Relaxed structures: InGaSb2

The amount of Cd in InGaSb2 was varied, by putting it in place of one Ga atom in cells of 32 and 16 atoms. In each cell the atoms and the lattice relaxed.

Cd substituting for Ga in InGaSb2 (P-4m2), 12.5% Cd, relaxed in PBE (VASP):
{"group": "I-42m", "cell": {"a": 12.898, "c": 12.896}, "sites": [["Cd", "2a", 0, 0, 0], ["Ga", "2b", 0, 0, 0.5], ["Ga", "4c", 0, 0.5, 0], ["Ga", "8i", 0.2474, 0.2474, 0.4973], ["In", "16j", 0.0017, 0.2513, 0.7497], ["Sb", "8i", 0.1229, 0.1229, 0.3815], ["Sb", "8i", 0.1303, 0.1303, 0.8805], ["Sb", "16j", 0.1243, 0.3743, 0.1153]]}

Cd substituting for Ga in InGaSb2 (P-4m2), 25% Cd, relaxed in PBE (VASP):
{"group": "I-4m2", "cell": {"a": 9.152, "c": 12.908}, "sites": [["Cd", "2a", 0, 0, 0], ["Ga", "2b", 0, 0, 0.5], ["Ga", "4f", 0, 0.5, 0.5017], ["In", "8h", 0.2477, 0.2523, 0.75], ["Sb", "8i", 0, 0.2503, 0.3826], ["Sb", "8i", 0, 0.2564, 0.8819]]}
